Computed properties of Ti4PtPd (P4/mmm)

Ti4PtPd was built from Ti4RhPd (P4/mmm) by replacing Rh by Pt.

Method
The geometry is from r2SCAN (our DFT code, 500 eV cutoff) under symmetry constraints. Values from the hybrid HSE06 (our DFT code), PBEsol (our DFT code) and the machine-learned potential PET-OMat-S follow a separate relaxation.

Computing times, on virtual CPUs of a shared AMD EPYC server
Method | k-points | One run
r2SCAN (our DFT code) | 12×12×4 | 49 s on 1 CPU
r2SCAN (VASP) | 12×12×4 | not given
PBEsol (our DFT code) | 12×12×4 | 31 s on 1 CPU
mBEEF (VASP) | 12×12×4 | not given
r2SCAN (our DFT code, second run) | 12×12×4 | 30 s on 1 CPU
HSE06 (our DFT code) | 10×10×3 | 36 s on 4 CPUs
PET-OMat-S | n/a | 1.2 s on 1 CPU
One run is the wall time to compute the 6-atom cell from scratch, at fixed geometry with those k-points, plus any analysis of its bands, orbitals and charges, which differs between methods.

HSE06 tends to make a metal's bands too wide and its moments too large, so a GGA is often nearer to measurement. The density of states is a broadened average over interpolated bands, and can be 20% or more from the value at the Fermi level itself.

Structure
The crystal is tetragonal (P4/mmm). Its primitive cell in JSON:
{"lattice_angstrom": [[-3.1257, 0.0, 0.0], [0.0, -3.1257, 0.0], [0.0, 0.0, 9.7661]], "species": ["Ti", "Ti", "Ti", "Ti", "Pt", "Pd"], "fractional": [[0.0, 0.0, 0.3347], [0.0, 0.0, 0.6653], [0.5, 0.5, 0.1627], [0.5, 0.5, 0.8373], [0.0, 0.0, 0.0], [0.5, 0.5, 0.5]]}

Properties
Property | r2SCAN | HSE06 | PBEsol | PET-OMat-S
Formation energy (eV/atom) | −0.616 | −0.653 | −0.590 | −0.577
Volume per atom (Å³) | 15.90 | 15.82 | 15.54 | 16.10
Bulk modulus (GPa) | n/a | 167 | 166 | 141
Density of states at E_F (states/eV per atom) | 0.55 | 0.46 | 0.60 | n/a
Shear modulus (GPa) | n/a | n/a | 76 | 58
Debye temperature from elasticity (K) | n/a | n/a | 391 | 344
Highest phonon at Γ (cm⁻¹) | 323 | 336 | 325 | 311

It has no band gap in r2SCAN, and the states at the Fermi level are mainly Ti d. It has none in HSE06 either.

Stability
At 0 K, r2SCAN finds no imaginary vibration at the zone centre.